Relaxed structures: TiFeO3

In TiFeO3, every Ti atom was replaced by Al, Sc or Ru. Each began in the structure of TiFeO3, and the atoms and the lattice relaxed within its symmetry.

TiFeO3 (Amm2), spin-polarized, relaxed in PBEsol (our DFT code):
{"group": "Amm2", "cell": {"a": 2.975, "b": 3.829, "c": 9.993}, "sites": [["Fe", "2b", 0.5, 0, 0.1799], ["O", "2a", 0, 0, 0.3376], ["O", "2b", 0.5, 0, 0.7281], ["O", "2b", 0.5, 0, 0.9905], ["Ti", "2a", 0, 0, 0.8703]]}

TiFeO3 (Amm2), spin-polarized, relaxed in mBEEF (VASP):
{"group": "Amm2", "cell": {"a": 3.028, "b": 3.781, "c": 10.267}, "sites": [["Fe", "2b", 0.5, 0, 0.176], ["O", "2a", 0, 0, 0.3382], ["O", "2b", 0.5, 0, 0.7324], ["O", "2b", 0.5, 0, 0.9877], ["Ti", "2a", 0, 0, 0.872]]}

TiFeO3 (Amm2), spin-polarized, relaxed in HISS (our DFT code):
{"group": "Amm2", "cell": {"a": 3.014, "b": 3.76, "c": 10.308}, "sites": [["Fe", "2b", 0.5, 0, 0.1759], ["O", "2a", 0, 0, 0.3386], ["O", "2b", 0.5, 0, 0.7351], ["O", "2b", 0.5, 0, 0.9856], ["Ti", "2a", 0, 0, 0.8713]]}

AlFeO3 (Amm2), spin-polarized, not the ground state, relaxed in r2SCAN (our DFT code) (doubtful):
{"group": "Amm2", "cell": {"a": 2.956, "b": 3.819, "c": 9.542}, "sites": [["Al", "2a", 0, 0, 0.8699], ["Fe", "2b", 0.5, 0, 0.186], ["O", "2a", 0, 0, 0.325], ["O", "2b", 0.5, 0, 0.7334], ["O", "2b", 0.5, 0, 0.9921]]}

AlFeO3 (Amm2), spin-polarized, not the ground state, relaxed in mBEEF (VASP) (doubtful):
{"group": "Amm2", "cell": {"a": 2.957, "b": 3.824, "c": 9.535}, "sites": [["Al", "2a", 0, 0, 0.8696], ["Fe", "2b", 0.5, 0, 0.1862], ["O", "2a", 0, 0, 0.3245], ["O", "2b", 0.5, 0, 0.7342], ["O", "2b", 0.5, 0, 0.9919]]}

AlFeO3 (Amm2), spin-polarized, not the ground state, relaxed in HSE06 (our DFT code) (doubtful):
{"group": "Amm2", "cell": {"a": 2.963, "b": 3.821, "c": 9.514}, "sites": [["Al", "2a", 0, 0, 0.87], ["Fe", "2b", 0.5, 0, 0.187], ["O", "2a", 0, 0, 0.3234], ["O", "2b", 0.5, 0, 0.7335], ["O", "2b", 0.5, 0, 0.9925]]}

ScFeO3 (Amm2), spin-polarized, not the ground state, relaxed in PBEsol (our DFT code):
{"group": "Amm2", "cell": {"a": 3.263, "b": 3.891, "c": 9.723}, "sites": [["Fe", "2b", 0.5, 0, 0.1937], ["O", "2a", 0, 0, 0.3078], ["O", "2b", 0.5, 0, 0.005], ["O", "2b", 0.5, 0, 0.724], ["Sc", "2a", 0, 0, 0.8759]]}

ScFeO3 (Amm2), spin-polarized, not the ground state, relaxed in mBEEF (VASP):
{"group": "Amm2", "cell": {"a": 3.299, "b": 3.99, "c": 9.954}, "sites": [["Fe", "2b", 0.5, 0, 0.1906], ["O", "2a", 0, 0, 0.3027], ["O", "2b", 0.5, 0, 0.0064], ["O", "2b", 0.5, 0, 0.7337], ["Sc", "2a", 0, 0, 0.873]]}

RuFeO3 (Amm2), spin-polarized, not the ground state, unstable to distortion according to a learned potential, relaxed in r2SCAN (our DFT code) (doubtful):
{"group": "Amm2", "cell": {"a": 3.223, "b": 3.971, "c": 9.448}, "sites": [["Fe", "2b", 0.5, 0, 0.1933], ["O", "2a", 0, 0, 0.32], ["O", "2b", 0.5, 0, 0.7275], ["O", "2b", 0.5, 0, 0.9944], ["Ru", "2a", 0, 0, 0.8711]]}

RuFeO3 (Amm2), spin-polarized, not the ground state, unstable to distortion according to a learned potential, relaxed in mBEEF (VASP) (doubtful):
{"group": "Amm2", "cell": {"a": 3.224, "b": 3.964, "c": 9.504}, "sites": [["Fe", "2b", 0.5, 0, 0.1932], ["O", "2a", 0, 0, 0.3185], ["O", "2b", 0.5, 0, 0.7288], ["O", "2b", 0.5, 0, 0.9947], ["Ru", "2a", 0, 0, 0.8711]]}

ScFeO3 (Amm2), held on the lattice of TiFeO3, spin-polarized, relaxed in PBEsol (our DFT code):
{"group": "Amm2", "cell": {"a": 2.974, "b": 3.83, "c": 9.993}, "sites": [["Fe", "2b", 0.5, 0, 0.1899], ["O", "2a", 0, 0, 0.3154], ["O", "2b", 0.5, 0, 0.0081], ["O", "2b", 0.5, 0, 0.7164], ["Sc", "2a", 0, 0, 0.8766]]}

ScFeO3 (Amm2), held on the lattice of TiFeO3, spin-polarized, relaxed in r2SCAN (our DFT code):
{"group": "Amm2", "cell": {"a": 3.009, "b": 3.784, "c": 10.257}, "sites": [["Fe", "2b", 0.5, 0, 0.1857], ["O", "2a", 0, 0, 0.3098], ["O", "2b", 0.5, 0, 0.0071], ["O", "2b", 0.5, 0, 0.7271], ["Sc", "2a", 0, 0, 0.8767]]}

ScFeO3 (Amm2), held on the lattice of TiFeO3, spin-polarized, relaxed in mBEEF (VASP):
{"group": "Amm2", "cell": {"a": 3.028, "b": 3.783, "c": 10.264}, "sites": [["Fe", "2b", 0.5, 0, 0.1855], ["O", "2a", 0, 0, 0.3085], ["O", "2b", 0.5, 0, 0.0078], ["O", "2b", 0.5, 0, 0.7282], ["Sc", "2a", 0, 0, 0.8764]]}

ScFeO3 (Amm2), held on the lattice of TiFeO3, spin-polarized, relaxed in HSE06 (our DFT code):
{"group": "Amm2", "cell": {"a": 3.024, "b": 3.769, "c": 10.319}, "sites": [["Fe", "2b", 0.5, 0, 0.1855], ["O", "2a", 0, 0, 0.3076], ["O", "2b", 0.5, 0, 0.0071], ["O", "2b", 0.5, 0, 0.7293], ["Sc", "2a", 0, 0, 0.8769]]}
